Crystal record: Nb2W2Se5Te3 (P3m1)

The starting structure is that of WSe2 (P6_3/mmc), with 3/8 of the Se replaced by Te and 1/2 of the W replaced by Nb in one ordered arrangement.

How was it computed?
VASP relaxed the cell in rev-vdW-DF2, with PBE PAW potentials (Se, Nb_sv, Te, W_sv), a 450 eV cutoff, Gaussian smearing of 0.1 eV.

Computing times, on virtual CPUs of a shared server
Method | k-points | One run
rev-vdW-DF2 (VASP) | 11×11×1 | not given
rSCAN (GPAW) | 11×11×1 | 4.1 min on 6 CPUs
One run is the wall time to compute the 12-atom cell from scratch, at fixed geometry with those k-points, plus any analysis of its bands, orbitals and charges, which differs between methods.

The density of states is a broadened average over interpolated bands, and can be 20% or more from the value at the Fermi level itself. The k-mesh alone can make changes of about 3% in the density of states, so its trend here is hardly resolved.

Where are the atoms?
data_Nb2W2Se5Te3
_symmetry_space_group_name_H-M 'P3m1'
_symmetry_Int_Tables_number 156
_cell_length_a 3.462
_cell_length_b 3.462
_cell_length_c 26.563
_cell_angle_alpha 90
_cell_angle_beta 90
_cell_angle_gamma 120
loop_
_atom_site_label
_atom_site_fract_x
_atom_site_fract_y
_atom_site_fract_z
Se1 0 0 0.4463
Se2 0.6667 0.3333 0.0517
Se3 0 0 0.9378
Se4 0 0 0.8116
Se5 0.6667 0.3333 0.5618
Nb1 0 0 0.1132
Nb2 0.6667 0.3333 0.8746
Te1 0.6667 0.3333 0.1869
Te2 0 0 0.3154
Te3 0.6667 0.3333 0.6926
W1 0.6667 0.3333 0.3858
W2 0 0 0.6222

What does the calculation predict?
Formation energy (eV/atom): rev-vdW-DF2 gives −0.512
Volume per atom (Å³): rev-vdW-DF2 gives 22.98
Density of states within 0.4 eV of E_F (states/eV per atom): rev-vdW-DF2 gives 0.43

It has no band gap in rev-vdW-DF2, and the states at the Fermi level are mainly Nb d.